Relaxed structures: Sc4Ga3Ge

One point defect at a time was put into Sc4Ga3Ge: Ge-on-Sc antisite (next to 6 Ga and 1 Ge); Sc-on-Ga antisite (site 1 of 3). The perfect cell has 32 atoms. Its lattice was held, and the atoms relaxed.

A neutral Ge-on-Sc antisite (next to 6 Ga and 1 Ge) in Sc4Ga3Ge (Pmm2), 32-atom cell, relaxed in r2SCAN:
{"group": "Fmm2", "cell": {"a": 8.122, "b": 15.285, "c": 20.287}, "sites": [["Ga", "8b", 0.25, 0.25, 0.4033], ["Ga", "8c", 0, 0.1249, 0.2357], ["Ga", "8c", 0, 0.1268, 0.7379], ["Ga", "8d", 0.2421, 0, 0.9009], ["Ga", "16e", 0.2463, 0.1254, 0.9851], ["Ge", "4a", 0, 0, 0.1511], ["Ge", "4a", 0, 0, 0.4961], ["Ge", "4a", 0, 0, 0.6589], ["Ge", "8c", 0, 0.25, 0.652], ["Sc", "4a", 0, 0, 0.0134], ["Sc", "8b", 0.25, 0.25, 0.2627], ["Sc", "8c", 0, 0.1244, 0.3754], ["Sc", "8c", 0, 0.1264, 0.8765], ["Sc", "8c", 0, 0.247, 0.0145], ["Sc", "8d", 0.2469, 0, 0.2618], ["Sc", "16e", 0.2468, 0.124, 0.6253]]}

A neutral Ge-on-Sc antisite (next to 6 Ga and 1 Ge) in Sc4Ga3Ge (Pmm2), 32-atom cell, relaxed in PBEsol:
{"group": "Fmm2", "cell": {"a": 8.015, "b": 15.177, "c": 20.177}, "sites": [["Ga", "8b", 0.25, 0.25, 0.1525], ["Ga", "8c", 0, 0.125, 0.9858], ["Ga", "8c", 0, 0.1268, 0.4876], ["Ga", "8d", 0.2426, 0, 0.6503], ["Ga", "16e", 0.2465, 0.1253, 0.7351], ["Ge", "4a", 0, 0, 0.2538], ["Ge", "4a", 0, 0, 0.4072], ["Ge", "4a", 0, 0, 0.9013], ["Ge", "8c", 0, 0.2497, 0.902], ["Sc", "4a", 0, 0, 0.7641], ["Sc", "8b", 0.25, 0.25, 0.0127], ["Sc", "8c", 0, 0.1249, 0.1251], ["Sc", "8c", 0, 0.126, 0.6258], ["Sc", "8c", 0, 0.2472, 0.7651], ["Sc", "8d", 0.2472, 0, 0.0118], ["Sc", "16e", 0.2469, 0.1241, 0.3745]]}

A neutral Sc-on-Ga antisite (site 1 of 3) in Sc4Ga3Ge (Pmm2), 32-atom cell, relaxed in r2SCAN:
{"group": "Fmm2", "cell": {"a": 8.122, "b": 15.285, "c": 20.287}, "sites": [["Ga", "4a", 0, 0, 0.861], ["Ga", "8b", 0.25, 0.25, 0.1107], ["Ga", "8c", 0, 0.1263, 0.7777], ["Ga", "8c", 0, 0.1263, 0.2722], ["Ga", "8c", 0, 0.2419, 0.359], ["Ga", "8d", 0.2471, 0, 0.1108], ["Ge", "16e", 0.248, 0.1259, 0.028], ["Sc", "4a", 0, 0, 0.3607], ["Sc", "4a", 0, 0, 0.5074], ["Sc", "4a", 0, 0, 0.9988], ["Sc", "8b", 0.25, 0.25, 0.2491], ["Sc", "8c", 0, 0.1249, 0.6378], ["Sc", "8c", 0, 0.1277, 0.1354], ["Sc", "8c", 0, 0.2463, 0.4994], ["Sc", "8d", 0.2441, 0, 0.7483], ["Sc", "16e", 0.2334, 0.1329, 0.8904]]}

A neutral Sc-on-Ga antisite (site 1 of 3) in Sc4Ga3Ge (Pmm2), 32-atom cell, relaxed in PBEsol:
{"group": "Fmm2", "cell": {"a": 8.015, "b": 15.177, "c": 20.177}, "sites": [["Ga", "4a", 0, 0, 0.8611], ["Ga", "8b", 0.25, 0.25, 0.1108], ["Ga", "8c", 0, 0.126, 0.2724], ["Ga", "8c", 0, 0.1262, 0.7773], ["Ga", "8c", 0, 0.2424, 0.3591], ["Ga", "8d", 0.2471, 0, 0.1111], ["Ge", "16e", 0.2482, 0.1257, 0.0276], ["Sc", "4a", 0, 0, 0.3615], ["Sc", "4a", 0, 0, 0.5071], ["Sc", "4a", 0, 0, 0.9986], ["Sc", "8b", 0.25, 0.25, 0.2486], ["Sc", "8c", 0, 0.1248, 0.6381], ["Sc", "8c", 0, 0.1275, 0.1357], ["Sc", "8c", 0, 0.2469, 0.499], ["Sc", "8d", 0.2448, 0, 0.7482], ["Sc", "16e", 0.2339, 0.1328, 0.8906]]}
